Relaxed structures from a DFT study of Fe on Ga's site in GaN (P63mc)

They can include metastable forms and reference structures, such as a clean host or a free molecule. Learned potentials proposed many of the starting structures, and made any amorphous part.

A periodic cell (FeGa35N36, charge -1, atomic moments summing to 3.7 μB), relaxed in r2SCAN:
72
Lattice="9.5516 0 0 4.7758 8.2719 0 0 0 10.3689" pbc="T T T"
N 7.963 4.594 1.95
N 6.371 7.35 1.95
N 3.183 1.835 1.956
N 6.363 1.835 1.957
N 9.541 1.827 2.029
N 4.779 4.593 1.953
N 11.143 4.59 1.956
N 12.734 7.345 1.958
N 9.554 7.35 1.951
Ga 1.576 0.922 2.587
Ga 4.774 0.917 2.586
Ga 7.963 0.918 2.597
Ga 3.183 3.673 2.585
Ga 6.374 3.673 2.584
Ga 9.549 3.655 2.587
Ga 4.779 6.436 2.584
Ga 7.96 6.43 2.58
Ga 11.144 6.427 2.586
N 4.782 0.92 4.542
N 3.193 3.68 4.541
N 6.373 3.679 4.541
N 4.782 6.435 4.541
N 7.967 6.437 4.538
N 11.149 6.437 4.542
N 1.605 0.918 4.553
N 7.958 0.917 4.558
N 9.559 3.686 4.554
Ga 3.191 1.841 5.183
Ga 6.373 1.84 5.187
Ga 9.558 1.84 5.181
Ga 4.783 4.599 5.184
Ga 7.966 4.599 5.182
Ga 11.151 4.599 5.183
Ga 6.375 7.355 5.183
Ga 9.557 7.355 5.184
Ga 12.741 7.354 5.188
N 3.196 1.843 7.128
N 6.369 1.84 7.134
N 9.554 1.836 7.131
N 4.782 4.595 7.136
N 7.958 4.598 7.128
N 11.157 4.598 7.128
N 6.372 7.345 7.128
N 12.74 7.348 7.135
N 9.556 7.352 7.136
Ga 1.6 0.918 7.782
Ga 4.78 0.921 7.784
Ga 7.963 0.918 7.799
Ga 3.189 3.676 7.781
Ga 6.375 3.675 7.78
Ga 9.558 3.679 7.782
Ga 4.781 6.435 7.78
Ga 7.962 6.432 7.782
Ga 11.15 6.431 7.785
N 1.662 0.905 9.697
N 4.784 0.923 9.731
N 7.905 0.886 9.721
N 3.201 3.684 9.732
N 6.378 3.682 9.73
N 9.575 3.741 9.695
N 4.788 6.438 9.73
N 7.968 6.436 9.728
N 11.152 6.436 9.731
Ga 3.187 1.836 10.365
Ga 6.38 1.836 10.366
Fe 9.554 1.837 10.367
Ga 4.79 4.602 10.367
Ga 7.99 4.59 10.357
Ga 11.144 4.595 10.365
Ga 6.38 7.379 10.358
Ga 9.559 7.356 10.361
Ga 12.741 7.362 10.367

A periodic cell (FeGa35N36, charge +1), relaxed in r2SCAN:
72
Lattice="9.5516 0 0 4.7758 8.2719 0 0 0 10.3689" pbc="T T T"
Ga 3.198 1.865 0.016
Ga 6.366 1.865 0.016
Ga 4.785 4.599 0.006
Ga 7.947 4.596 0.011
Ga 11.175 4.592 0.015
Ga 6.364 7.338 0.012
Ga 12.757 7.334 0.016
Ga 9.558 7.355 0.009
N 9.555 1.836 1.837
N 3.191 1.84 1.955
N 6.366 1.841 1.954
N 4.78 4.594 1.957
N 7.959 4.597 1.951
N 11.152 4.595 1.954
N 6.372 7.346 1.952
N 12.74 7.346 1.954
N 9.556 7.351 1.956
Ga 1.609 0.909 2.572
Ga 4.779 0.915 2.601
Ga 7.948 0.91 2.573
Ga 3.191 3.677 2.604
Ga 6.369 3.678 2.603
Ga 9.554 3.691 2.572
Ga 4.78 6.429 2.603
Ga 7.967 6.434 2.6
Ga 11.144 6.433 2.601
N 1.592 0.924 4.523
N 7.972 0.924 4.524
N 9.558 3.672 4.523
N 4.782 0.922 4.551
N 3.191 3.679 4.553
N 6.375 3.679 4.552
N 4.783 6.437 4.552
N 7.966 6.436 4.55
N 11.152 6.435 4.551
Ga 3.188 1.84 5.181
Ga 6.377 1.841 5.181
Ga 9.558 1.841 5.167
Ga 4.783 4.598 5.187
Ga 7.968 4.596 5.182
Ga 11.149 4.595 5.181
Ga 6.374 7.357 5.182
Ga 9.558 7.355 5.185
Ga 12.743 7.357 5.181
N 3.18 1.834 7.144
N 6.377 1.833 7.145
N 9.554 1.835 7.117
N 4.78 4.594 7.138
N 7.97 4.591 7.147
N 11.141 4.59 7.145
N 6.371 7.359 7.146
N 9.556 7.351 7.138
N 12.739 7.357 7.144
Ga 1.583 0.927 7.761
Ga 4.779 0.915 7.766
Ga 7.974 0.923 7.757
Ga 3.19 3.677 7.77
Ga 6.37 3.677 7.77
Ga 9.556 3.659 7.761
Ga 4.78 6.43 7.77
Ga 7.967 6.434 7.769
Ga 11.144 6.433 7.767
N 4.782 0.922 9.727
N 3.197 3.682 9.725
N 6.374 3.682 9.724
N 4.785 6.434 9.725
N 7.97 6.437 9.726
N 11.15 6.435 9.728
N 1.522 0.973 9.763
N 8.041 0.964 9.763
N 9.563 3.586 9.761
Fe 9.551 1.836 10.352

A periodic cell (FeGa35N36, charge +1, atomic moments summing to 1.9 μB), relaxed in r2SCAN:
72
Lattice="9.5516 0 0 4.7758 8.2719 0 0 0 10.3689" pbc="T T T"
Ga 3.193 1.851 0.009
Ga 6.377 1.864 0.014
Ga 4.784 4.587 0.006
Ga 7.948 4.612 0.015
Ga 11.173 4.603 0.022
Ga 6.372 7.326 0.001
Ga 12.766 7.321 0.013
Ga 9.561 7.356 0.008
N 9.539 1.881 1.848
N 6.365 7.353 1.945
N 3.183 1.842 1.951
N 6.366 1.846 1.953
N 4.775 4.593 1.956
N 7.948 4.613 1.953
N 11.15 4.606 1.96
N 9.555 7.357 1.956
N 12.742 7.354 1.954
Ga 1.598 0.913 2.565
Ga 4.775 0.919 2.597
Ga 7.941 0.914 2.58
Ga 3.184 3.68 2.604
Ga 6.367 3.684 2.604
Ga 9.543 3.714 2.579
Ga 4.779 6.428 2.599
Ga 7.962 6.446 2.599
Ga 11.144 6.442 2.604
N 1.587 0.927 4.518
N 4.782 0.925 4.548
N 7.973 0.926 4.528
N 9.556 3.678 4.528
N 4.781 6.434 4.547
N 7.966 6.439 4.548
N 3.187 3.679 4.553
N 6.374 3.679 4.554
N 11.152 6.439 4.554
Ga 3.186 1.841 5.178
Ga 6.375 1.842 5.184
Ga 9.558 1.847 5.173
Ga 4.78 4.596 5.187
Ga 7.967 4.599 5.183
Ga 11.146 4.597 5.184
Ga 6.372 7.355 5.173
Ga 9.558 7.357 5.186
Ga 12.745 7.356 5.183
N 3.183 1.827 7.141
N 9.559 1.834 7.126
N 4.778 4.584 7.138
N 7.969 4.588 7.145
N 11.14 4.588 7.148
N 6.37 7.343 7.13
N 9.558 7.349 7.137
N 12.743 7.351 7.145
N 6.384 1.827 7.151
Ga 1.591 0.904 7.751
Ga 4.781 0.911 7.767
Ga 7.982 0.914 7.76
Ga 3.186 3.67 7.772
Ga 6.372 3.674 7.772
Ga 9.553 3.662 7.775
Ga 4.783 6.42 7.77
Ga 7.968 6.431 7.767
Ga 11.145 6.43 7.77
N 1.545 0.923 9.733
N 4.791 0.922 9.727
N 3.188 3.674 9.726
N 6.38 3.681 9.725
N 4.791 6.419 9.724
N 7.977 6.439 9.722
N 11.155 6.44 9.729
N 8.041 0.935 9.771
N 9.556 3.63 9.782
Fe 9.567 1.84 10.349

A periodic cell (FeGa35N36, charge +1, atomic moments summing to 3.8 μB), relaxed in r2SCAN:
72
Lattice="9.5516 0 0 4.7758 8.2719 0 0 0 10.3689" pbc="T T T"
Ga 3.197 1.852 0.017
Ga 6.371 1.869 0.009
Ga 4.776 4.594 0.006
Ga 7.945 4.614 0.013
Ga 11.162 4.598 0.016
Ga 6.377 7.325 0.013
Ga 12.763 7.336 0.008
Ga 9.559 7.355 0.009
N 6.383 1.841 1.949
N 9.588 1.856 1.912
N 12.749 7.359 1.949
N 3.198 1.838 1.954
N 4.778 4.593 1.954
N 7.962 4.6 1.954
N 11.154 4.603 1.954
N 6.376 7.347 1.954
N 9.559 7.354 1.955
Ga 1.617 0.908 2.593
Ga 4.788 0.916 2.597
Ga 7.963 0.918 2.589
Ga 3.189 3.676 2.604
Ga 6.372 3.682 2.6
Ga 9.558 3.699 2.592
Ga 4.785 6.429 2.599
Ga 7.969 6.436 2.603
Ga 11.15 6.441 2.597
N 1.6 0.919 4.539
N 4.785 0.922 4.547
N 7.973 0.925 4.536
N 6.373 3.68 4.547
N 9.558 3.681 4.539
N 4.783 6.434 4.546
N 11.153 6.437 4.547
N 3.187 3.677 4.553
N 7.968 6.437 4.55
Ga 3.19 1.838 5.184
Ga 6.374 1.844 5.178
Ga 9.565 1.845 5.171
Ga 4.78 4.597 5.186
Ga 7.964 4.599 5.183
Ga 11.148 4.598 5.185
Ga 6.374 7.353 5.182
Ga 9.559 7.356 5.185
Ga 12.745 7.353 5.178
N 3.178 1.83 7.147
N 6.367 1.837 7.137
N 9.552 1.835 7.125
N 4.77 4.589 7.138
N 7.956 4.593 7.139
N 11.136 4.59 7.147
N 6.366 7.346 7.138
N 12.736 7.348 7.136
N 9.553 7.35 7.138
Ga 7.96 0.917 7.734
Ga 1.583 0.909 7.758
Ga 4.776 0.913 7.766
Ga 3.181 3.672 7.772
Ga 6.363 3.677 7.769
Ga 9.541 3.668 7.76
Ga 4.777 6.425 7.769
Ga 7.962 6.432 7.768
Ga 11.141 6.432 7.766
N 1.564 0.91 9.746
N 4.789 0.92 9.727
N 8.006 0.943 9.71
N 3.182 3.674 9.727
N 6.37 3.686 9.725
N 9.532 3.654 9.745
N 4.786 6.428 9.725
N 7.974 6.439 9.724
N 11.152 6.441 9.726
Fe 9.557 1.838 10.359

A periodic cell (FeGa35N36, charge +3, atomic moments summing to 1.9 μB), relaxed in r2SCAN:
72
Lattice="9.5516 0 0 4.7758 8.2719 0 0 0 10.3689" pbc="T T T"
Ga 3.235 1.889 0.028
Ga 6.338 1.886 0.025
Ga 4.787 4.601 0.014
Ga 7.912 4.613 0.025
Ga 11.212 4.61 0.025
Ga 6.362 7.298 0.028
Ga 12.761 7.302 0.026
Ga 9.558 7.355 0.019
N 9.559 1.831 1.766
N 6.367 1.843 1.95
N 7.958 4.594 1.948
N 11.154 4.593 1.948
N 3.193 1.842 1.951
N 4.779 4.594 1.957
N 6.37 7.345 1.951
N 12.742 7.343 1.95
N 9.556 7.351 1.959
Ga 1.656 0.881 2.591
Ga 4.78 0.906 2.614
Ga 7.902 0.881 2.591
Ga 3.196 3.68 2.619
Ga 6.364 3.68 2.618
Ga 9.555 3.741 2.589
Ga 4.78 6.423 2.618
Ga 7.974 6.436 2.613
Ga 11.137 6.436 2.613
N 1.591 0.924 4.518
N 7.972 0.924 4.518
N 9.557 3.671 4.518
N 4.782 0.922 4.555
N 3.19 3.678 4.558
N 6.375 3.679 4.559
N 4.783 6.438 4.559
N 7.965 6.435 4.556
N 11.151 6.435 4.555
Ga 3.192 1.844 5.18
Ga 6.372 1.844 5.181
Ga 9.558 1.839 5.151
Ga 4.782 4.598 5.189
Ga 7.962 4.598 5.181
Ga 11.153 4.598 5.179
Ga 6.372 7.351 5.182
Ga 9.558 7.355 5.189
Ga 12.743 7.351 5.181
N 9.552 1.836 7.107
N 4.779 4.594 7.138
N 9.554 7.351 7.139
N 3.179 1.835 7.152
N 6.375 1.835 7.152
N 7.969 4.591 7.154
N 11.141 4.59 7.151
N 6.37 7.36 7.156
N 12.739 7.358 7.152
Ga 1.583 0.927 7.709
Ga 7.971 0.923 7.71
Ga 9.556 3.661 7.706
Ga 4.778 0.91 7.758
Ga 3.194 3.68 7.761
Ga 6.364 3.679 7.762
Ga 4.778 6.425 7.763
Ga 7.971 6.437 7.763
Ga 11.138 6.437 7.758
N 4.783 0.917 9.725
N 3.197 3.682 9.717
N 6.375 3.68 9.718
N 4.785 6.437 9.72
N 7.973 6.439 9.725
N 11.147 6.438 9.725
N 1.479 1.01 9.784
N 8.075 0.989 9.78
N 9.571 3.531 9.77
Fe 9.554 1.839 10.358

A periodic cell (FeGa35N36, charge -3), relaxed in r2SCAN:
72
Lattice="9.5516 0 0 4.7758 8.2719 0 0 0 10.3689" pbc="T T T"
N 3.183 1.825 1.947
N 6.367 1.826 1.945
N 9.555 1.81 1.918
N 4.772 4.581 1.946
N 7.956 4.592 1.95
N 11.141 4.592 1.948
N 9.551 7.346 1.942
N 12.733 7.337 1.95
N 6.364 7.333 1.952
Ga 9.548 3.622 2.546
Ga 1.562 0.915 2.556
Ga 4.775 0.913 2.579
Ga 7.989 0.918 2.554
Ga 3.176 3.66 2.58
Ga 6.368 3.66 2.58
Ga 4.771 6.423 2.585
Ga 7.958 6.426 2.581
Ga 11.142 6.425 2.581
N 1.597 0.91 4.529
N 4.777 0.913 4.537
N 7.955 0.911 4.527
N 3.183 3.669 4.535
N 6.364 3.668 4.534
N 9.551 3.671 4.525
N 4.773 6.423 4.539
N 7.96 6.432 4.533
N 11.142 6.432 4.536
Ga 3.181 1.829 5.181
Ga 6.374 1.829 5.184
Ga 9.552 1.828 5.16
Ga 4.775 4.588 5.182
Ga 7.961 4.59 5.163
Ga 11.14 4.591 5.166
Ga 9.552 7.348 5.184
Ga 6.367 7.351 5.179
Ga 12.736 7.354 5.182
N 3.182 1.826 7.132
N 6.373 1.828 7.137
N 9.555 1.832 7.106
N 4.773 4.587 7.132
N 7.945 4.596 7.11
N 11.15 4.596 7.116
N 6.363 7.346 7.126
N 9.552 7.347 7.136
N 12.738 7.352 7.132
Ga 9.545 3.681 7.742
Ga 1.579 0.91 7.814
Ga 4.776 0.914 7.786
Ga 7.978 0.919 7.815
Ga 3.178 3.664 7.769
Ga 6.367 3.666 7.77
Ga 4.774 6.428 7.777
Ga 7.953 6.428 7.783
Ga 11.149 6.43 7.781
N 9.533 3.861 9.643
N 1.576 0.887 9.742
N 4.783 0.928 9.735
N 3.182 3.667 9.72
N 6.361 3.67 9.722
N 4.773 6.415 9.727
N 7.946 6.45 9.726
N 11.165 6.451 9.73
N 8.019 0.925 9.75
Fe 9.597 2.076 10.264
Ga 3.143 1.815 10.357
Ga 6.422 1.822 10.357
Ga 4.772 4.582 10.359
Ga 7.944 4.607 10.365
Ga 11.149 4.605 10.361
Ga 9.552 7.35 10.351
Ga 6.352 7.37 10.364
Ga 12.761 7.39 10.363

A periodic cell (FeGa35N36, charge -3, atomic moments summing to 3.7 μB), relaxed in r2SCAN:
72
Lattice="9.5516 0 0 4.7758 8.2719 0 0 0 10.3689" pbc="T T T"
Ga 6.377 1.838 -0.001
Fe 9.563 1.835 0.009
N 7.964 4.596 1.947
N 6.372 7.353 1.946
N 9.555 7.353 1.948
N 3.183 1.837 1.955
N 6.365 1.837 1.956
N 9.54 1.828 2.032
N 4.78 4.595 1.95
N 11.143 4.591 1.955
N 12.736 7.348 1.955
Ga 1.578 0.92 2.588
Ga 4.774 0.918 2.586
Ga 7.96 0.916 2.601
Ga 3.185 3.675 2.585
Ga 6.374 3.674 2.585
Ga 9.549 3.658 2.59
Ga 4.78 6.435 2.584
Ga 7.961 6.431 2.58
Ga 11.145 6.428 2.586
N 4.779 0.919 4.542
N 3.188 3.678 4.54
N 6.371 3.676 4.54
N 4.778 6.435 4.539
N 7.964 6.435 4.536
N 11.146 6.435 4.541
N 1.6 0.918 4.552
N 7.957 0.916 4.56
N 9.556 3.682 4.554
Ga 3.189 1.839 5.183
Ga 6.371 1.839 5.189
Ga 9.556 1.839 5.187
Ga 4.781 4.597 5.181
Ga 7.965 4.598 5.182
Ga 11.148 4.598 5.184
Ga 6.373 7.353 5.181
Ga 9.556 7.353 5.184
Ga 12.739 7.352 5.189
N 3.198 1.844 7.128
N 6.373 1.841 7.136
N 9.557 1.837 7.136
N 4.784 4.597 7.133
N 7.961 4.599 7.128
N 11.158 4.6 7.13
N 6.374 7.348 7.127
N 9.559 7.354 7.136
N 12.743 7.353 7.137
Ga 1.603 0.918 7.781
Ga 4.782 0.921 7.782
Ga 7.966 0.92 7.803
Ga 3.191 3.677 7.778
Ga 6.376 3.676 7.778
Ga 9.559 3.679 7.782
Ga 4.783 6.436 7.777
Ga 7.963 6.433 7.78
Ga 11.152 6.433 7.783
N 1.663 0.906 9.697
N 4.783 0.921 9.73
N 7.906 0.889 9.727
N 3.197 3.683 9.729
N 6.377 3.682 9.728
N 9.573 3.736 9.697
N 4.787 6.436 9.726
N 7.966 6.434 9.726
N 11.151 6.436 9.729
Ga 3.19 1.838 10.366
Ga 4.788 4.601 10.366
Ga 7.988 4.589 10.358
Ga 11.145 4.596 10.366
Ga 6.379 7.376 10.356
Ga 9.558 7.353 10.361
Ga 12.743 7.36 10.366

A periodic cell (FeGa35N36, charge -2, atomic moments summing to 3 μB), relaxed in r2SCAN:
72
Lattice="9.5516 0 0 4.7758 8.2719 0 0 0 10.3689" pbc="T T T"
Fe 9.566 1.832 0.01
N 7.963 4.595 1.947
N 6.37 7.353 1.947
N 9.554 7.351 1.949
N 3.182 1.836 1.955
N 6.364 1.836 1.956
N 9.539 1.826 2.033
N 4.779 4.594 1.951
N 11.142 4.59 1.955
N 12.734 7.347 1.956
Ga 1.577 0.921 2.589
Ga 4.773 0.918 2.586
Ga 7.96 0.916 2.601
Ga 3.183 3.674 2.585
Ga 6.374 3.674 2.585
Ga 9.548 3.657 2.589
Ga 4.778 6.435 2.583
Ga 7.96 6.431 2.579
Ga 11.144 6.427 2.585
N 4.781 0.92 4.541
N 3.19 3.679 4.54
N 6.372 3.677 4.541
N 4.78 6.435 4.539
N 7.965 6.436 4.535
N 11.148 6.436 4.541
N 1.602 0.918 4.554
N 7.957 0.916 4.561
N 9.557 3.684 4.554
Ga 3.19 1.84 5.183
Ga 6.372 1.839 5.189
Ga 9.556 1.84 5.185
Ga 4.781 4.598 5.182
Ga 7.965 4.599 5.183
Ga 11.149 4.598 5.184
Ga 6.374 7.354 5.181
Ga 9.556 7.354 5.183
Ga 12.739 7.353 5.189
N 3.197 1.844 7.128
N 6.372 1.841 7.136
N 9.556 1.837 7.135
N 4.783 4.596 7.135
N 7.96 4.599 7.128
N 11.157 4.599 7.13
N 6.373 7.346 7.126
N 9.557 7.353 7.136
N 12.742 7.351 7.136
Ga 1.602 0.917 7.78
Ga 4.781 0.921 7.783
Ga 7.965 0.919 7.803
Ga 3.19 3.677 7.779
Ga 6.375 3.676 7.779
Ga 9.558 3.679 7.782
Ga 4.782 6.436 7.778
Ga 7.962 6.433 7.781
Ga 11.151 6.432 7.783
N 1.665 0.905 9.695
N 4.785 0.922 9.73
N 7.908 0.89 9.726
N 3.199 3.684 9.73
N 6.378 3.682 9.729
N 9.575 3.735 9.697
N 4.787 6.437 9.728
N 7.967 6.436 9.726
N 11.152 6.437 9.73
Ga 3.19 1.837 10.365
Ga 6.378 1.837 10.367
Ga 4.789 4.602 10.366
Ga 7.99 4.59 10.356
Ga 11.144 4.596 10.365
Ga 6.38 7.377 10.355
Ga 9.559 7.354 10.361
Ga 12.742 7.362 10.365

A periodic cell (FeGa35N36, atomic moments summing to 4.6 μB), relaxed in r2SCAN:
72
Lattice="9.5516 0 0 4.7758 8.2719 0 0 0 10.3689" pbc="T T T"
Ga 3.193 1.844 0.001
Ga 6.371 1.843 0.001
Ga 4.783 4.599 0
Ga 7.964 4.6 0.001
Ga 11.154 4.599 0.001
Ga 6.376 7.351 0
Ga 9.558 7.355 0
Ga 12.742 7.35 0.001
N 3.189 1.837 1.953
N 6.37 1.837 1.953
N 9.554 1.836 1.962
N 4.78 4.594 1.953
N 7.963 4.595 1.953
N 11.148 4.595 1.953
N 6.372 7.351 1.952
N 9.555 7.351 1.953
N 12.739 7.35 1.953
Ga 1.599 0.916 2.59
Ga 4.779 0.917 2.591
Ga 7.959 0.916 2.591
Ga 3.188 3.675 2.592
Ga 6.372 3.676 2.592
Ga 9.555 3.679 2.591
Ga 4.78 6.433 2.591
Ga 7.964 6.433 2.591
Ga 11.147 6.433 2.591
N 1.6 0.921 4.545
N 4.783 0.921 4.544
N 7.966 0.921 4.545
N 3.192 3.679 4.544
N 6.375 3.679 4.545
N 9.559 3.68 4.545
N 4.783 6.436 4.544
N 7.967 6.436 4.544
N 11.151 6.436 4.544
Ga 3.191 1.841 5.183
Ga 6.374 1.841 5.183
Ga 9.559 1.841 5.183
Ga 4.783 4.599 5.184
Ga 7.967 4.599 5.184
Ga 11.151 4.598 5.184
Ga 6.375 7.355 5.183
Ga 9.559 7.356 5.184
Ga 12.742 7.355 5.183
N 3.189 1.838 7.135
N 6.369 1.838 7.136
N 9.555 1.836 7.135
N 4.78 4.594 7.136
N 7.962 4.594 7.137
N 11.149 4.594 7.136
N 12.739 7.349 7.136
N 6.371 7.35 7.136
N 9.555 7.351 7.136
Ga 1.597 0.918 7.772
Ga 4.779 0.917 7.775
Ga 7.961 0.916 7.77
Ga 3.189 3.676 7.775
Ga 6.371 3.675 7.775
Ga 9.556 3.675 7.773
Ga 4.78 6.432 7.775
Ga 7.964 6.433 7.776
Ga 11.147 6.432 7.775
N 1.615 0.916 9.724
N 4.782 0.921 9.727
N 7.948 0.911 9.723
N 3.193 3.68 9.728
N 6.375 3.679 9.729
N 9.562 3.694 9.724
N 4.783 6.436 9.728
N 7.969 6.437 9.727
N 11.149 6.436 9.728
Fe 9.556 1.838 10.367

A periodic cell (FeGa35N36, charge +2, atomic moments summing to 1 μB), relaxed in r2SCAN:
72
Lattice="9.5516 0 0 4.7758 8.2719 0 0 0 10.3689" pbc="T T T"
Ga 3.222 1.879 0.028
Ga 6.355 1.88 0.025
Ga 4.795 4.602 0.015
Ga 7.936 4.606 0.02
Ga 11.202 4.601 0.026
Ga 6.37 7.32 0.022
Ga 12.767 7.314 0.025
Ga 9.568 7.358 0.018
N 9.559 1.834 1.799
N 7.962 4.598 1.95
N 3.195 1.842 1.959
N 6.37 1.844 1.956
N 4.783 4.594 1.962
N 11.158 4.594 1.957
N 6.377 7.344 1.952
N 12.747 7.343 1.956
N 9.562 7.352 1.96
Ga 1.633 0.893 2.581
Ga 4.782 0.911 2.613
Ga 7.923 0.892 2.587
Ga 3.197 3.678 2.618
Ga 6.37 3.681 2.615
Ga 9.555 3.716 2.58
Ga 4.786 6.425 2.615
Ga 7.976 6.436 2.608
Ga 11.145 6.434 2.612
N 1.595 0.925 4.521
N 7.977 0.925 4.523
N 9.562 3.672 4.522
N 4.787 0.924 4.558
N 3.195 3.679 4.561
N 6.38 3.68 4.559
N 4.789 6.438 4.559
N 7.971 6.437 4.554
N 11.157 6.437 4.558
Ga 3.193 1.842 5.183
Ga 6.379 1.844 5.185
Ga 9.562 1.841 5.162
Ga 4.787 4.598 5.192
Ga 7.97 4.599 5.184
Ga 11.155 4.597 5.183
Ga 6.378 7.355 5.185
Ga 9.563 7.356 5.19
Ga 12.748 7.354 5.185
N 9.557 1.835 7.115
N 4.784 4.594 7.143
N 9.562 7.351 7.141
N 3.184 1.833 7.151
N 6.384 1.834 7.155
N 7.975 4.592 7.153
N 11.145 4.589 7.151
N 6.377 7.359 7.153
N 12.746 7.359 7.154
Ga 1.587 0.926 7.738
Ga 7.979 0.924 7.74
Ga 9.56 3.66 7.738
Ga 4.783 0.912 7.764
Ga 3.196 3.677 7.769
Ga 6.373 3.68 7.769
Ga 4.786 6.427 7.77
Ga 7.976 6.437 7.767
Ga 11.147 6.434 7.765
N 4.789 0.921 9.729
N 3.206 3.683 9.725
N 6.383 3.684 9.724
N 4.794 6.437 9.726
N 7.98 6.44 9.728
N 11.156 6.436 9.73
N 1.504 1.009 9.769
N 8.065 0.976 9.796
N 9.587 3.549 9.764
Fe 9.556 1.837 10.359

A periodic cell (FeGa35N36, charge +2, atomic moments summing to 2.9 μB), relaxed in r2SCAN:
72
Lattice="9.5516 0 0 4.7758 8.2719 0 0 0 10.3689" pbc="T T T"
Ga 3.207 1.863 0.016
Ga 6.364 1.875 0.019
Ga 4.782 4.588 0.008
Ga 7.93 4.62 0.023
Ga 11.188 4.609 0.026
Ga 6.371 7.312 0.008
Ga 12.767 7.31 0.015
Ga 9.56 7.355 0.013
N 9.548 1.881 1.829
N 3.188 1.842 1.949
N 6.367 7.351 1.946
N 12.744 7.354 1.949
N 6.367 1.847 1.951
N 4.775 4.593 1.955
N 7.949 4.61 1.955
N 11.153 4.606 1.955
N 9.556 7.355 1.957
Ga 1.627 0.9 2.576
Ga 4.778 0.914 2.603
Ga 7.923 0.903 2.585
Ga 3.188 3.681 2.611
Ga 6.365 3.685 2.611
Ga 9.547 3.736 2.588
Ga 4.78 6.426 2.604
Ga 7.966 6.445 2.607
Ga 11.143 6.444 2.608
N 1.588 0.926 4.518
N 7.974 0.926 4.524
N 9.556 3.677 4.527
N 4.782 6.435 4.548
N 4.782 0.924 4.551
N 3.187 3.678 4.556
N 6.375 3.679 4.557
N 7.966 6.438 4.553
N 11.152 6.438 4.554
Ga 3.189 1.842 5.179
Ga 6.373 1.843 5.181
Ga 9.559 1.846 5.165
Ga 4.781 4.597 5.187
Ga 7.965 4.599 5.183
Ga 11.149 4.598 5.183
Ga 6.371 7.351 5.176
Ga 9.558 7.357 5.188
Ga 12.746 7.352 5.178
N 3.181 1.828 7.146
N 9.559 1.833 7.121
N 4.777 4.586 7.137
N 6.37 7.347 7.137
N 9.556 7.349 7.138
N 12.742 7.349 7.142
N 6.38 1.83 7.151
N 7.97 4.587 7.152
N 11.138 4.587 7.153
Ga 1.591 0.907 7.737
Ga 7.977 0.912 7.728
Ga 4.781 0.909 7.763
Ga 3.189 3.672 7.767
Ga 6.368 3.676 7.768
Ga 9.553 3.658 7.751
Ga 4.782 6.42 7.766
Ga 7.969 6.433 7.765
Ga 11.142 6.433 7.763
N 1.525 0.928 9.748
N 4.791 0.919 9.726
N 3.186 3.672 9.722
N 6.378 3.68 9.722
N 4.789 6.42 9.722
N 7.977 6.439 9.722
N 11.153 6.44 9.725
N 8.054 0.948 9.757
N 9.546 3.611 9.795
Fe 9.563 1.844 10.358
